Relaxed structures from a DFT study of Sr on In's site in In2O3 (Ia-3)

They can include metastable forms and reference structures, such as a clean host or a free molecule. Learned potentials proposed many of the starting structures, and made any amorphous part.

A periodic cell (In31O48Sr, charge -1), relaxed in r2SCAN:
80
Lattice="0 0 -10.1568 0 10.1568 0 10.1568 0 0" pbc="T T T"
In 7.6 7.262 -10.129
In 2.567 7.929 -10.126
O 3.619 1.328 -9.182
O 6.474 3.739 -9.194
O 1.421 6.372 -9.19
O 8.584 8.72 -9.015
O 0.975 3.62 -8.831
O 6.034 6.474 -8.801
O 4.166 8.722 -8.816
O 6.371 0.969 -8.737
O 9.01 1.571 -8.722
O 3.735 4.103 -8.74
O 8.812 5.989 -8.724
O 1.436 9.01 -8.587
In 5.06 2.528 -7.969
In 10.121 7.587 -7.932
In 7.927 0.033 -7.591
In 2.188 5.06 -7.631
In 7.264 5.056 -7.617
In 2.894 10.127 -7.602
In 10.125 2.556 -7.265
In 5.1 7.614 -7.268
O 1.327 0.977 -6.539
O 8.797 4.122 -6.477
O 3.739 6.034 -6.516
O 6.417 9.191 -6.478
O 4.103 1.419 -6.423
O 6.033 3.644 -6.418
O 0.965 6.475 -6.421
O 9.186 8.734 -6.375
O 1.418 3.736 -6.055
O 8.721 1.342 -5.992
O 6.512 6.415 -6.037
O 3.681 8.798 -6.037
In 5.078 0 -5.081
In 10.155 -0.001 -5.082
In 2.527 2.189 -5.098
In 7.613 2.891 -5.059
In 5.077 5.078 -5.081
In 10.155 5.078 -5.081
In 2.541 7.264 -5.102
In 7.627 7.967 -5.064
O 1.433 8.813 -4.171
O 6.474 1.357 -4.123
O 3.642 3.741 -4.124
O 8.736 6.421 -4.107
O 0.968 1.422 -3.787
O 3.737 0.965 -3.683
O 9.189 3.681 -3.741
O 1.356 6.035 -3.685
O 4.121 6.513 -3.743
O 6.052 8.738 -3.738
O 6.415 4.122 -3.646
O 8.828 9.179 -3.624
In 5.055 2.542 -2.895
In 0.028 7.6 -2.896
In 7.262 0.029 -2.558
In 2.226 10.121 -2.572
In 2.89 5.101 -2.545
In 7.967 5.096 -2.531
In 0.033 2.569 -2.231
In 5.094 7.628 -2.192
O 8.719 1.145 -1.573
O 4.12 3.682 -1.361
O 1.341 4.167 -1.437
O 6.42 6.053 -1.421
O 1.143 8.585 -1.439
O 3.783 9.188 -1.424
O 5.988 1.435 -1.345
O 9.179 6.536 -1.331
O 1.572 1.437 -1.149
O 8.733 3.784 -0.972
O 3.68 6.418 -0.968
O 6.535 8.828 -0.979
Sr 0.001 0.001 -0.001
In 5.077 0 -0.003
In 7.587 2.227 -0.035
In 2.555 2.895 -0.032
In 5.077 5.079 -0.003
In 10.155 5.078 -0.002

A periodic cell (In31O48Sr, charge +1), relaxed in r2SCAN:
80
Lattice="0 0 -10.1568 0 10.1568 0 10.1568 0 0" pbc="T T T"
In 5.139 5.093 -10.152
In 7.53 2.251 -10.065
In 7.636 7.329 -10.133
In 2.757 7.781 -9.901
Sr 0.376 0.342 -9.707
O 3.592 1.319 -9.182
O 1.421 6.307 -9.206
O 6.47 3.768 -9.149
O 8.726 8.816 -9.125
O 0.973 3.56 -8.826
O 8.808 5.982 -8.764
O 6.064 6.512 -8.798
O 4.271 8.746 -8.766
O 6.322 0.963 -8.727
O 8.921 1.651 -8.668
O 3.753 4.131 -8.726
O 1.575 8.872 -8.542
In 10.124 7.554 -7.964
In 5.044 2.541 -7.934
In 7.907 0.002 -7.614
In 2.182 5.037 -7.594
In 7.268 5.074 -7.595
In 2.975 10.103 -7.547
In 10.096 2.601 -7.196
In 5.103 7.584 -7.218
O 1.317 0.95 -6.624
O 3.723 6.031 -6.492
O 6.405 9.184 -6.484
O 4.12 1.407 -6.392
O 6.037 3.633 -6.403
O 8.793 4.155 -6.445
O 0.961 6.474 -6.408
O 9.188 8.707 -6.443
O 8.719 1.333 -6.007
O 1.415 3.736 -6.025
O 6.489 6.383 -6.03
O 3.672 8.787 -5.976
In 2.559 2.194 -5.119
In 7.614 2.876 -5.059
In 5.068 5.054 -5.067
In 2.518 7.257 -5.064
In 7.591 7.931 -5.126
In 10.153 10.133 -5.138
In 10.152 5.098 -5.048
In 5.101 10.142 -5.048
O 6.517 1.326 -4.085
O 3.648 3.719 -4.101
O 8.683 6.399 -4.103
O 1.404 8.792 -4.027
O 0.984 1.432 -3.877
O 8.719 9.169 -3.819
O 9.206 3.655 -3.728
O 4.097 6.483 -3.728
O 6.008 8.689 -3.729
O 3.781 0.963 -3.64
O 6.426 4.104 -3.642
O 1.313 6.082 -3.621
In 5.109 2.536 -2.884
In 10.029 7.656 -2.948
In 2.184 0.069 -2.601
In 2.888 5.084 -2.554
In 7.28 10.083 -2.585
In 7.973 5.057 -2.529
In 0.141 2.571 -2.288
In 5.059 7.597 -2.195
O 9.228 0.558 -1.676
O 0.069 9.578 -1.725
O 6.195 1.404 -1.353
O 4.195 3.679 -1.351
O 1.356 4.187 -1.427
O 6.478 6.068 -1.411
O 9.246 6.527 -1.335
O 3.512 9.105 -1.34
O 1.675 1.534 -1.186
O 8.763 3.571 -1.021
O 3.704 6.383 -0.954
O 6.438 8.825 -0.987
In 5.041 0.021 -0.024
In 2.62 2.971 -0.027
In 10.139 5.011 0.001

A periodic cell (In31O48Sr, charge +1, atomic moments summing to 1.8 μB), relaxed in r2SCAN:
80
Lattice="0 0 -10.1568 0 10.1568 0 10.1568 0 0" pbc="T T T"
In 7.592 7.258 -10.126
In 2.584 7.907 -10.117
O 3.617 1.321 -9.192
O 6.472 3.741 -9.19
O 1.418 6.369 -9.181
O 8.584 8.723 -8.999
O 0.966 3.614 -8.837
O 6.033 6.477 -8.801
O 4.16 8.725 -8.816
O 6.371 0.978 -8.74
O 8.991 1.573 -8.724
O 3.727 4.099 -8.744
O 8.812 5.997 -8.727
O 1.434 8.996 -8.587
In 5.052 2.542 -7.961
In 10.12 7.572 -7.914
In 7.908 0.037 -7.573
In 2.195 5.052 -7.618
In 7.26 5.06 -7.61
In 2.898 10.122 -7.595
In 10.121 2.564 -7.258
In 5.095 7.607 -7.263
O 1.321 0.967 -6.542
O 8.797 4.124 -6.479
O 3.74 6.033 -6.515
O 6.413 9.188 -6.476
O 4.098 1.414 -6.431
O 6.033 3.644 -6.417
O 0.968 6.474 -6.418
O 9.177 8.735 -6.375
O 1.414 3.729 -6.06
O 8.723 1.342 -6
O 6.511 6.415 -6.036
O 3.68 8.798 -6.036
In -0.001 -0.001 -5.082
In 5.078 0 -5.081
In 2.54 2.198 -5.106
In 7.607 2.896 -5.062
In 5.077 5.077 -5.081
In 10.156 5.079 -5.081
In 2.548 7.261 -5.099
In 7.614 7.958 -5.056
O 1.431 8.814 -4.162
O 6.475 1.358 -4.125
O 3.643 3.741 -4.125
O 8.741 6.428 -4.103
O 0.977 1.421 -3.788
O 3.741 0.969 -3.685
O 9.187 3.683 -3.745
O 1.358 6.033 -3.683
O 4.122 6.512 -3.744
O 6.056 8.742 -3.73
O 6.415 4.123 -3.646
O 8.833 9.189 -3.62
In 5.059 2.55 -2.899
In 0.033 7.593 -2.903
In 7.257 0.033 -2.566
In 2.895 5.096 -2.551
In 2.245 10.12 -2.59
In 7.959 5.105 -2.545
In 0.035 2.584 -2.249
In 5.103 7.614 -2.2
O 8.721 1.159 -1.574
O 4.122 3.679 -1.36
O 1.342 4.158 -1.435
O 6.428 6.057 -1.417
O 1.163 8.584 -1.437
O 3.782 9.177 -1.422
O 5.994 1.431 -1.346
O 9.189 6.542 -1.325
O 1.571 1.434 -1.164
O 8.736 3.786 -0.982
O 3.683 6.414 -0.971
O 6.536 8.835 -0.969
Sr 0.001 0.002 -0.001
In 5.076 0 -0.003
In 7.57 2.248 -0.044
In 2.562 2.898 -0.036
In 5.077 5.078 -0.002
In 10.155 5.078 -0.003

A periodic cell (In31O48Sr, charge +3), relaxed in r2SCAN:
80
Lattice="0 0 -10.1568 0 10.1568 0 10.1568 0 0" pbc="T T T"
In 7.53 7.223 -10.12
In 2.893 7.695 -10.038
O 1.707 9.42 -9.783
O 3.625 1.309 -9.199
O 6.496 3.721 -9.226
O 1.424 6.53 -9.147
O 9.078 1.428 -8.879
O 0.967 3.665 -8.874
O 8.491 8.628 -8.909
O 6.396 0.98 -8.768
O 3.72 4.087 -8.785
O 8.798 5.947 -8.781
O 5.963 6.441 -8.839
O 4.154 8.742 -8.742
O 1.125 9.338 -8.486
In 5.073 2.545 -7.999
In 9.985 7.497 -7.861
In 2.95 0.033 -7.563
In 7.934 0.036 -7.589
In 2.213 5.047 -7.629
In 7.251 5.041 -7.642
In 10.128 2.506 -7.367
In 5.116 7.589 -7.238
O 8.812 4.084 -6.557
O 1.341 0.939 -6.489
O 6.037 3.649 -6.459
O 3.729 6.053 -6.527
O 6.418 9.186 -6.5
O 4.124 1.452 -6.443
O 0.966 6.485 -6.416
O 9.231 8.735 -6.297
O 8.757 1.335 -6.054
O 1.411 3.703 -6.128
O 6.529 6.411 -6.067
O 3.63 8.821 -6.017
In 5.096 0.015 -5.13
In 2.554 2.227 -5.142
In 7.616 2.883 -5.128
In 10.153 5.016 -5.149
In 5.083 5.07 -5.126
In 2.551 7.269 -5.072
In 7.606 7.965 -5.078
In 10.149 0.028 -5.011
O 6.486 1.362 -4.187
O 3.654 3.741 -4.172
O 8.695 6.374 -4.145
O 1.447 8.794 -3.85
O 1.024 1.46 -3.77
O 9.185 3.669 -3.798
O 4.116 6.484 -3.767
O 6.048 8.741 -3.776
O 3.797 0.997 -3.725
O 6.412 4.113 -3.695
O 1.341 5.994 -3.719
O 8.848 9.185 -3.547
In 10.115 7.497 -3.047
In 5.093 2.564 -2.941
In 2.358 0.104 -2.586
In 7.18 0.055 -2.626
In 2.885 5.019 -2.612
In 7.946 5.063 -2.597
In 10.151 2.61 -2.263
In 5.136 7.583 -2.272
O 8.612 1.278 -1.707
O 1.346 4.114 -1.452
O 6.481 6.047 -1.452
O 5.942 1.411 -1.366
O 4.081 3.599 -1.389
O 3.67 9.057 -1.432
O 9.376 6.829 -1.241
O 1.41 1.289 -1.114
O 3.746 6.298 -1.058
O 8.744 3.885 -1.004
O 6.514 8.835 -0.992
Sr 9.693 9.844 -0.389
In 7.59 2.262 -0.082
In 5.113 4.974 -0.066
In 2.513 2.836 -0.035
In 0.036 5.133 -0.043
In 5.066 10.153 -0.019

A periodic cell (In31O48Sr, atomic moments summing to 0.9 μB), relaxed in r2SCAN:
80
Lattice="0 0 -10.1568 0 10.1568 0 10.1568 0 0" pbc="T T T"
In 7.596 7.262 -10.13
In 2.573 7.92 -10.125
O 3.62 1.325 -9.186
O 6.474 3.739 -9.192
O 1.418 6.37 -9.187
O 8.587 8.719 -9.01
O 0.972 3.619 -8.834
O 6.034 6.477 -8.802
O 4.161 8.723 -8.816
O 6.371 0.971 -8.74
O 9.004 1.569 -8.721
O 3.733 4.102 -8.742
O 8.811 5.994 -8.725
O 1.437 9.006 -8.591
In 5.056 2.533 -7.965
In 10.122 7.582 -7.924
In 7.92 0.031 -7.585
In 2.192 5.057 -7.626
In 7.261 5.058 -7.613
In 2.894 10.128 -7.599
In 10.127 2.56 -7.264
In 5.096 7.61 -7.264
O 1.324 0.973 -6.539
O 8.798 4.122 -6.479
O 3.74 6.034 -6.516
O 6.416 9.189 -6.478
O 4.101 1.416 -6.425
O 6.034 3.643 -6.418
O 0.966 6.475 -6.42
O 9.184 8.736 -6.374
O 1.416 3.735 -6.057
O 8.721 1.343 -5.998
O 6.512 6.415 -6.037
O 3.678 8.799 -6.037
In -0.001 -0.001 -5.081
In 5.077 0 -5.081
In 2.532 2.194 -5.102
In 7.61 2.894 -5.061
In 5.077 5.078 -5.081
In 10.156 5.079 -5.081
In 2.544 7.262 -5.1
In 7.622 7.962 -5.06
O 1.434 8.813 -4.164
O 6.477 1.357 -4.124
O 3.643 3.741 -4.125
O 8.738 6.422 -4.105
O 0.97 1.42 -3.788
O 3.738 0.967 -3.684
O 9.188 3.681 -3.742
O 1.356 6.035 -3.682
O 4.121 6.513 -3.744
O 6.053 8.739 -3.737
O 6.415 4.122 -3.646
O 8.83 9.183 -3.623
In 5.058 2.546 -2.898
In 0.027 7.597 -2.898
In 7.261 0.028 -2.562
In 2.234 10.124 -2.577
In 2.893 5.098 -2.549
In 7.963 5.099 -2.535
In 0.032 2.574 -2.238
In 5.098 7.622 -2.197
O 8.718 1.149 -1.57
O 4.121 3.679 -1.36
O 1.343 4.162 -1.437
O 6.421 6.054 -1.419
O 1.149 8.588 -1.44
O 3.783 9.184 -1.422
O 5.993 1.434 -1.346
O 9.182 6.537 -1.328
O 1.568 1.438 -1.153
O 8.736 3.785 -0.975
O 3.681 6.417 -0.97
O 6.534 8.831 -0.975
Sr 0 0.001 -0.001
In 5.076 0 -0.003
In 7.581 2.236 -0.037
In 2.558 2.895 -0.031
In 5.077 5.078 -0.002
In 10.155 5.078 -0.003

A periodic cell (In31O48Sr, charge +2, atomic moments summing to 0.8 μB), relaxed in r2SCAN:
80
Lattice="0 0 -10.1568 0 10.1568 0 10.1568 0 0" pbc="T T T"
In 5.15 5.096 -10.155
In 7.524 2.269 -10.076
In 10.148 5.004 -10.14
In 7.651 7.341 -10.129
In 2.763 7.767 -9.902
Sr 0.484 0.476 -9.593
O 3.541 1.289 -9.207
O 6.482 3.782 -9.159
O 1.443 6.282 -9.205
O 8.752 8.845 -9.129
O 0.973 3.508 -8.857
O 8.824 5.995 -8.766
O 6.077 6.521 -8.808
O 4.266 8.738 -8.753
O 6.297 0.971 -8.725
O 8.898 1.653 -8.666
O 3.762 4.118 -8.73
O 1.564 8.87 -8.571
In 10.127 7.569 -7.963
In 5.038 2.542 -7.942
In 7.899 0.008 -7.623
In 2.196 5.036 -7.604
In 7.269 5.086 -7.609
In 2.967 10.087 -7.539
In 10.085 2.611 -7.196
In 5.107 7.574 -7.22
O 1.291 0.936 -6.647
O 8.786 4.16 -6.461
O 3.726 6.035 -6.497
O 6.405 9.181 -6.491
O 4.103 1.407 -6.408
O 6.031 3.634 -6.416
O 0.968 6.496 -6.414
O 9.194 8.712 -6.423
O 8.712 1.334 -6.008
O 1.411 3.741 -6.048
O 6.496 6.387 -6.034
O 3.648 8.793 -5.954
In 2.557 2.207 -5.14
In 7.602 2.88 -5.081
In 5.068 5.052 -5.084
In 10.145 5.112 -5.087
In 2.519 7.256 -5.056
In 7.597 7.937 -5.127
In 5.102 10.15 -5.076
In 10.141 10.14 -5.132
O 6.516 1.325 -4.104
O 3.646 3.72 -4.114
O 8.674 6.389 -4.112
O 0.987 1.417 -3.87
O 1.381 8.794 -3.904
O 9.211 3.664 -3.758
O 8.732 9.17 -3.766
O 3.808 0.983 -3.659
O 6.433 4.102 -3.655
O 1.321 6.059 -3.652
O 4.105 6.482 -3.733
O 5.988 8.684 -3.748
In 10.032 7.584 -2.96
In 5.123 2.547 -2.893
In 2.272 0.084 -2.61
In 2.916 5.088 -2.571
In 7.207 10.068 -2.611
In 7.97 5.048 -2.532
In 0.205 2.676 -2.332
In 5.072 7.583 -2.197
O 9.166 0.439 -1.541
O 9.996 9.534 -1.507
O 6.214 1.403 -1.363
O 4.208 3.669 -1.356
O 1.392 4.214 -1.424
O 6.502 6.069 -1.411
O 9.268 6.525 -1.322
O 3.511 9.104 -1.324
O 1.621 1.524 -1.229
O 8.796 3.555 -1.048
O 3.725 6.382 -0.963
O 6.428 8.821 -0.986
In 5.039 0.013 -0.008
In 2.64 2.968 -0.041

A periodic cell (In31O48Sr, charge -1), relaxed in r2SCAN:
80
Lattice="0 0 -10.1568 0 10.1568 0 10.1568 0 0" pbc="T T T"
In 7.607 2.184 -10.152
In 5.074 5.085 -10.151
O 3.789 1.435 -9.326
O 6.511 3.735 -9.196
O 1.425 6.374 -9.203
O 8.658 8.805 -9.192
O 4.198 8.57 -8.946
O 9.184 1.421 -8.819
O 0.97 3.632 -8.817
O 6.075 6.467 -8.807
O 1.214 9.08 -8.849
O 6.425 0.957 -8.732
O 3.737 4.132 -8.734
O 8.821 6.026 -8.747
In 5.086 2.547 -7.961
In 10.126 7.598 -7.977
In 7.954 -0.001 -7.62
In 2.193 5.078 -7.62
In 7.281 5.078 -7.62
Sr 2.873 10.154 -7.618
In 10.126 2.558 -7.263
In 5.087 7.607 -7.279
O 8.82 4.129 -6.494
O 3.738 6.022 -6.506
O 6.425 9.198 -6.508
O 1.214 1.077 -6.391
O 6.075 3.687 -6.432
O 0.97 6.523 -6.423
O 9.184 8.735 -6.421
O 4.199 1.586 -6.293
O 8.658 1.35 -6.048
O 1.427 3.783 -6.037
O 6.512 6.42 -6.043
O 3.792 8.718 -5.913
In 5.089 0.029 -5.069
In 10.114 0.033 -5.057
In 2.524 2.22 -5.061
In 7.603 2.898 -5.074
In 0.004 5.095 -5.079
In 5.074 5.071 -5.088
In 2.557 7.269 -5.065
In 7.607 7.972 -5.087
O 6.513 1.353 -4.086
O 3.65 3.749 -4.095
O 8.725 6.425 -4.116
O 1.41 8.825 -4.137
O 0.958 1.434 -3.694
O 9.189 3.661 -3.734
O 6.416 4.115 -3.651
O 1.344 6.052 -3.651
O 4.124 6.48 -3.729
O 6.06 8.737 -3.733
O 8.806 9.191 -3.653
O 3.729 0.98 -3.628
In 5.074 2.538 -2.876
In 10.151 7.619 -2.907
In 2.187 0 -2.542
In 2.888 5.078 -2.541
In 7.96 5.078 -2.542
In 7.267 10.156 -2.541
In 10.151 2.537 -2.178
In 5.074 7.618 -2.206
O 3.728 9.176 -1.455
O 8.806 0.965 -1.43
O 4.123 3.675 -1.353
O 1.344 4.103 -1.433
O 6.416 6.039 -1.431
O 0.958 8.722 -1.389
O 6.06 1.418 -1.35
O 9.189 6.496 -1.35
O 8.725 3.731 -0.969
O 3.649 6.407 -0.989
O 6.512 8.801 -0.995
O 1.41 1.331 -0.947
In 2.557 2.886 -0.018
In 0.005 5.061 -0.006
In 7.602 7.257 -0.009
In 2.525 7.936 -0.022
In 5.089 10.127 -0.013
In 10.114 10.123 -0.026

A periodic cell (In31O48Sr, charge +1), relaxed in r2SCAN:
80
Lattice="0 0 -10.1568 0 10.1568 0 10.1568 0 0" pbc="T T T"
In 5.113 5.074 -10.156
In 7.621 7.267 -10.155
O 3.796 1.451 -9.356
O 6.514 3.745 -9.19
O 8.746 8.8 -9.188
O 1.396 6.586 -9.137
O 4.145 8.546 -8.97
O 9.089 1.475 -8.869
O 0.979 3.702 -8.841
O 6.079 6.489 -8.807
O 6.394 0.953 -8.725
O 3.732 4.151 -8.744
O 8.822 6.018 -8.74
O 0.873 9.643 -8.185
In 5.087 2.573 -7.968
In 10.046 7.562 -7.866
Sr 3.094 0.001 -7.615
In 7.933 0 -7.618
In 2.202 5.079 -7.619
In 7.276 5.079 -7.618
In 10.046 2.594 -7.371
In 5.086 7.585 -7.268
O 0.866 0.505 -7.061
O 8.822 4.138 -6.497
O 3.732 6.006 -6.491
O 6.394 9.204 -6.51
O 6.08 3.668 -6.429
O 0.98 6.453 -6.396
O 9.089 8.681 -6.369
O 4.148 1.614 -6.264
O 1.397 3.569 -6.1
O 8.749 1.356 -6.049
O 6.514 6.412 -6.046
O 3.796 8.706 -5.879
In 7.623 2.888 -5.081
In 0.014 5.05 -5.064
In 5.114 5.084 -5.08
In 10.068 10.1 -5.053
In 5.103 0.021 -5.037
In 2.626 2.288 -4.969
In 2.574 7.248 -5.036
In 7.578 7.931 -5.041
O 6.535 1.348 -4.103
O 3.699 3.792 -4.074
O 8.752 6.406 -4.098
O 1.408 8.813 -4.084
O 0.992 1.403 -3.862
O 9.215 3.638 -3.749
O 6.454 4.116 -3.658
O 4.151 6.486 -3.724
O 6.077 8.743 -3.72
O 3.758 1.002 -3.592
O 1.358 6.034 -3.644
O 8.821 9.153 -3.6
In 5.133 2.561 -2.863
In 0.015 7.606 -2.859
In 2.211 -0.001 -2.54
In 7.282 0 -2.54
In 2.917 5.079 -2.539
In 7.988 5.078 -2.54
In 0.015 2.549 -2.222
In 5.132 7.596 -2.215
O 8.822 1.002 -1.479
O 3.757 9.155 -1.486
O 6.077 1.412 -1.358
O 4.15 3.671 -1.355
O 1.358 4.121 -1.437
O 6.453 6.04 -1.423
O 9.215 6.519 -1.332
O 0.991 8.752 -1.219
O 1.409 1.343 -0.996
O 8.753 3.75 -0.983
O 3.698 6.365 -1.004
O 6.534 8.809 -0.976
In 2.625 7.869 -0.109
In 10.067 0.055 -0.028
In 7.578 2.226 -0.04
In 2.575 2.909 -0.043
In 0.014 5.106 -0.017
In 5.104 10.136 -0.041

A periodic cell (In31O48Sr, charge +3), relaxed in r2SCAN:
80
Lattice="0 0 -10.1568 0 10.1568 0 10.1568 0 0" pbc="T T T"
In 5.107 10.149 -10.13
O 3.805 1.491 -9.377
O 6.513 3.742 -9.213
O 1.415 6.384 -9.209
O 8.632 8.789 -9.178
O 0.995 3.639 -8.874
O 6.059 6.483 -8.883
O 1.141 9.061 -8.925
O 9.211 1.39 -8.85
O 4.074 8.723 -8.792
O 6.437 0.986 -8.702
O 3.748 4.155 -8.749
O 8.812 6.012 -8.747
In 5.077 2.572 -7.98
In 10.098 7.568 -7.981
Sr 2.632 0.243 -7.817
In 2.213 5.071 -7.68
In 7.237 5.089 -7.669
In 7.947 10.14 -7.646
In 9.947 2.752 -7.442
In 5.143 7.612 -7.417
O 3.767 6.137 -6.569
O 8.766 4.191 -6.497
O 6.334 9.204 -6.503
O 6.045 3.679 -6.437
O 0.959 6.419 -6.431
O 9.203 8.793 -6.364
O 4.059 1.554 -6.325
O 8.83 1.415 -6.123
O 1.371 3.546 -6.13
O 6.492 6.454 -6.111
O 3.391 8.974 -5.813
O 2.236 9.767 -5.364
In 5.147 0.152 -5.074
In 7.612 2.944 -5.098
In 10.135 5.046 -5.072
In 5.124 5.125 -5.101
In 2.542 7.048 -5.1
In 7.556 7.935 -5.07
In 9.86 0.087 -4.9
In 2.633 2.327 -4.946
O 1.632 8.96 -4.277
O 6.609 1.375 -4.116
O 3.671 3.873 -4.1
O 8.697 6.391 -4.12
O 0.989 1.38 -3.835
O 9.208 3.631 -3.753
O 4.115 6.542 -3.767
O 6.012 8.788 -3.766
O 6.431 4.136 -3.685
O 3.804 1.067 -3.58
O 1.303 6.105 -3.649
O 8.784 9.102 -3.577
In 5.155 2.611 -2.844
In 10.046 7.515 -2.827
In 7.941 5.043 -2.522
In 2.895 5.139 -2.512
In 7.216 10.155 -2.508
In 2.302 0.111 -2.433
In 10.152 2.543 -2.196
In 5.073 7.644 -2.204
O 0.997 8.739 -1.559
O 8.809 0.962 -1.49
O 1.342 4.121 -1.485
O 6.405 6.056 -1.474
O 4.128 3.713 -1.384
O 3.746 9.193 -1.385
O 6.066 1.432 -1.344
O 9.153 6.463 -1.312
O 1.388 1.358 -0.969
O 8.742 3.717 -0.977
O 3.66 6.443 -0.985
O 6.493 8.812 -0.976
In 2.581 2.937 -0.084
In 10.052 10.07 -0.124
In 7.604 2.195 -0.019
In 0.005 5.068 -0.027
In 5.089 5.079 -0.037
In 7.59 7.251 -0.028
In 2.519 7.934 -0.02

A periodic cell (In31O48Sr, atomic moments summing to 0.9 μB), relaxed in r2SCAN:
80
Lattice="0 0 -10.1568 0 10.1568 0 10.1568 0 0" pbc="T T T"
In 7.613 2.192 -10.154
O 3.787 1.427 -9.32
O 6.515 3.746 -9.191
O 1.42 6.377 -9.199
O 8.679 8.808 -9.192
O 4.196 8.565 -8.936
O 1.226 9.075 -8.855
O 9.188 1.419 -8.816
O 0.975 3.635 -8.819
O 6.064 6.489 -8.81
O 6.428 0.963 -8.733
O 3.742 4.13 -8.736
O 8.808 6.028 -8.746
In 5.086 2.55 -7.97
In 10.125 7.588 -7.967
In 7.958 0 -7.619
In 2.199 5.078 -7.62
In 7.28 5.078 -7.615
Sr 2.863 10.152 -7.614
In 10.125 2.572 -7.273
In 5.089 7.603 -7.251
O 8.817 4.13 -6.493
O 3.741 6.022 -6.501
O 6.429 9.197 -6.505
O 1.216 1.076 -6.393
O 6.071 3.673 -6.428
O 0.974 6.52 -6.42
O 9.189 8.739 -6.419
O 4.19 1.584 -6.296
O 8.682 1.352 -6.042
O 1.421 3.776 -6.037
O 6.519 6.414 -6.044
O 3.789 8.723 -5.912
In 5.094 0.021 -5.06
In 7.61 2.9 -5.066
In 0.007 5.096 -5.072
In 5.077 5.072 -5.082
In 2.559 7.264 -5.059
In 7.614 7.968 -5.083
In 10.116 0.022 -5.043
In 2.523 2.232 -5.043
O 6.519 1.351 -4.093
O 3.654 3.752 -4.094
O 8.728 6.424 -4.112
O 1.418 8.827 -4.128
O 0.962 1.431 -3.698
O 9.193 3.662 -3.734
O 6.42 4.116 -3.652
O 4.127 6.482 -3.727
O 6.068 8.736 -3.729
O 3.737 0.983 -3.628
O 1.347 6.053 -3.647
O 8.811 9.186 -3.647
In 5.082 2.544 -2.875
In 10.155 7.613 -2.901
In 2.198 0.002 -2.538
In 7.274 0 -2.539
In 2.889 5.077 -2.54
In 7.963 5.079 -2.54
In 10.154 2.543 -2.18
In 5.081 7.614 -2.207
O 8.811 0.97 -1.431
O 6.07 1.424 -1.353
O 4.125 3.672 -1.353
O 1.346 4.103 -1.432
O 6.422 6.043 -1.425
O 0.96 8.726 -1.385
O 3.732 9.172 -1.447
O 9.195 6.497 -1.345
O 1.416 1.33 -0.951
O 8.728 3.734 -0.968
O 3.657 6.405 -0.987
O 6.513 8.807 -0.988
In 2.56 2.888 -0.021
In 0.005 5.059 -0.007
In 5.077 5.079 -0.002
In 7.611 7.264 -0.016
In 2.52 7.918 -0.039
In 5.092 10.141 -0.024
In 10.117 10.134 -0.034

A periodic cell (In31O48Sr, charge +2, atomic moments summing to 0.9 μB), relaxed in r2SCAN:
80
Lattice="0 0 -10.1568 0 10.1568 0 10.1568 0 0" pbc="T T T"
O 3.802 1.447 -9.357
O 6.514 3.749 -9.187
O 8.761 8.801 -9.184
O 1.392 6.591 -9.13
O 4.138 8.551 -8.962
O 9.085 1.472 -8.87
O 0.979 3.709 -8.846
O 6.074 6.502 -8.81
O 6.392 0.954 -8.725
O 3.732 4.148 -8.747
O 8.81 6.017 -8.741
O 0.852 9.65 -8.172
In 5.086 2.577 -7.97
In 10.036 7.544 -7.855
In 7.934 0 -7.619
In 2.206 5.078 -7.619
In 7.269 5.078 -7.616
Sr 3.084 10.154 -7.617
In 10.037 2.614 -7.383
In 5.084 7.581 -7.261
O 0.846 0.502 -7.074
O 8.814 4.141 -6.496
O 3.734 6.006 -6.489
O 6.395 9.2 -6.507
O 6.075 3.66 -6.423
O 0.981 6.449 -6.392
O 9.085 8.685 -6.365
O 4.135 1.604 -6.276
O 8.766 1.357 -6.051
O 1.393 3.565 -6.107
O 6.514 6.409 -6.047
O 3.799 8.709 -5.881
In 7.629 2.891 -5.076
In 0.019 5.045 -5.061
In 5.112 5.081 -5.076
In 5.104 0.019 -5.032
In 2.62 2.293 -4.966
In 2.575 7.246 -5.036
In 7.581 7.921 -5.032
In 10.063 10.1 -5.033
O 6.541 1.346 -4.112
O 3.699 3.79 -4.075
O 8.759 6.404 -4.098
O 1.411 8.813 -4.089
O 0.996 1.401 -3.856
O 9.217 3.637 -3.75
O 6.457 4.114 -3.658
O 4.152 6.488 -3.726
O 6.08 8.743 -3.716
O 3.763 1.002 -3.598
O 1.361 6.032 -3.643
O 8.822 9.144 -3.594
In 5.134 2.563 -2.868
In 0.022 7.6 -2.856
In 2.217 0 -2.539
In 7.285 0 -2.541
In 2.919 5.078 -2.542
In 7.989 5.079 -2.54
In 0.019 2.554 -2.224
In 5.133 7.593 -2.214
O 8.821 1.01 -1.488
O 3.762 9.153 -1.48
O 6.08 1.415 -1.363
O 4.149 3.669 -1.356
O 1.362 4.121 -1.436
O 6.455 6.042 -1.421
O 9.217 6.52 -1.33
O 0.994 8.755 -1.223
O 1.409 1.343 -0.989
O 8.759 3.754 -0.982
O 3.699 6.364 -1.005
O 6.541 8.812 -0.97
In 2.619 7.863 -0.115
In 10.06 0.057 -0.046
In 7.581 2.235 -0.045
In 2.573 2.909 -0.042
In 0.019 5.112 -0.02
In 5.113 5.075 -0.002
In 7.628 7.267 -0.004
In 5.105 10.139 -0.049
